Relaxed structures: TaWMoP3

Films of TaWMoP3 with (11-20) faces were cut to different thicknesses. Each has the bulk's composition, and bare surfaces. The in-plane lattice was held at the bulk's, and all atoms relaxed.

The (11-20) surface of TaWMoP3 (P3m1), 4.8 Å film, relaxed in PBEsol:
18
Lattice="9.6873 0 0 0 5.5956 0 0 0 16.2306" pbc="T T F"
P 1.622 0.832 6.341
P 4.738 0.893 6.276
P 8.169 0.885 6.253
Ta 6.45 2.632 6.718
W 0.068 2.669 6.919
Mo 3.17 2.685 6.95
Mo 3.299 0.107 8.115
W 9.604 0.125 8.115
Ta 6.465 0.282 8.115
P 4.908 3.912 8.115
P 8.026 3.885 8.115
P 1.607 4.072 8.115
W 0.068 2.669 9.312
Mo 3.17 2.685 9.281
Ta 6.45 2.632 9.513
P 1.622 0.832 9.89
P 4.738 0.893 9.954
P 8.169 0.885 9.978

The (11-20) surface of TaWMoP3 (P3m1), 6.5 Å film, relaxed in PBEsol:
24
Lattice="9.6873 0 0 0 5.5956 0 0 0 17.846" pbc="T T F"
P 8.148 0.91 6.346
P 1.639 0.869 6.412
P 4.756 0.956 6.402
Mo 3.145 2.715 6.75
Ta 6.475 2.7 6.693
W 0.055 2.66 6.823
W 0.014 0.058 8.107
Mo 3.223 0.063 8.119
Ta 6.448 0.077 8.076
P 4.798 3.77 8.098
P 8.104 3.785 8.123
P 1.631 3.82 8.163
P 1.631 1.022 9.683
P 4.798 0.972 9.748
P 8.104 0.987 9.723
W 0.014 2.856 9.739
Mo 3.223 2.861 9.727
Ta 6.448 2.875 9.77
W 0.055 5.458 11.023
Mo 3.145 5.513 11.096
Ta 6.475 5.497 11.153
P 1.639 3.667 11.434
P 4.756 3.754 11.444
P 8.148 3.708 11.5

The (11-20) surface of TaWMoP3 (P3m1), 8.1 Å film, relaxed in PBEsol:
30
Lattice="9.6873 0 0 0 5.5956 0 0 0 19.4613" pbc="T T F"
P 1.641 0.806 6.376
P 8.154 0.874 6.361
P 4.746 0.95 6.412
Mo 3.125 2.69 6.719
Ta 6.482 2.685 6.705
W 0.071 2.619 6.798
W 0.034 0.063 8.142
Mo 3.206 0.057 8.143
Ta 6.444 0.077 8.094
P 1.628 3.804 8.144
P 4.764 3.772 8.072
P 8.139 3.8 8.093
P 1.636 1.004 9.731
P 4.8 0.978 9.731
P 8.1 0.977 9.731
W 0.024 2.869 9.731
Mo 3.213 2.871 9.731
Ta 6.451 2.863 9.731
W 0.034 0.063 11.319
Mo 3.206 0.057 11.319
P 1.628 3.804 11.317
Ta 6.444 0.077 11.368
P 4.764 3.772 11.389
P 8.139 3.8 11.368
W 0.071 2.619 12.664
Mo 3.125 2.69 12.743
Ta 6.482 2.685 12.757
P 4.746 0.95 13.049
P 1.641 0.806 13.085
P 8.154 0.874 13.1

The (11-20) surface of TaWMoP3 (P3m1), 9.7 Å film, relaxed in PBEsol:
36
Lattice="9.6873 0 0 0 5.5956 0 0 0 21.0766" pbc="T T F"
P 1.641 0.83 6.363
P 8.141 0.887 6.365
P 4.756 0.954 6.404
Mo 3.144 2.696 6.729
Ta 6.483 2.702 6.684
W 0.058 2.637 6.803
W 0.036 0.045 8.088
Mo 3.206 0.039 8.102
Ta 6.444 0.059 8.065
P 4.769 3.76 8.087
P 8.136 3.783 8.114
P 1.625 3.791 8.151
P 1.626 0.965 9.708
P 4.779 0.956 9.717
P 8.126 0.957 9.709
Ta 6.455 2.838 9.745
W 0.027 2.837 9.755
Mo 3.205 2.838 9.751
W 0.027 0.039 11.321
Mo 3.205 0.04 11.326
Ta 6.455 0.04 11.331
P 1.626 3.763 11.368
P 4.779 3.754 11.36
P 8.126 3.754 11.368
P 1.625 0.993 12.926
P 4.769 0.962 12.989
P 8.136 0.985 12.963
W 0.036 2.843 12.988
Mo 3.206 2.836 12.975
Ta 6.444 2.857 13.012
W 0.058 5.435 14.274
Mo 3.144 5.494 14.348
Ta 6.483 5.499 14.392
P 1.641 3.628 14.714
P 8.141 3.684 14.712
P 4.756 3.752 14.673
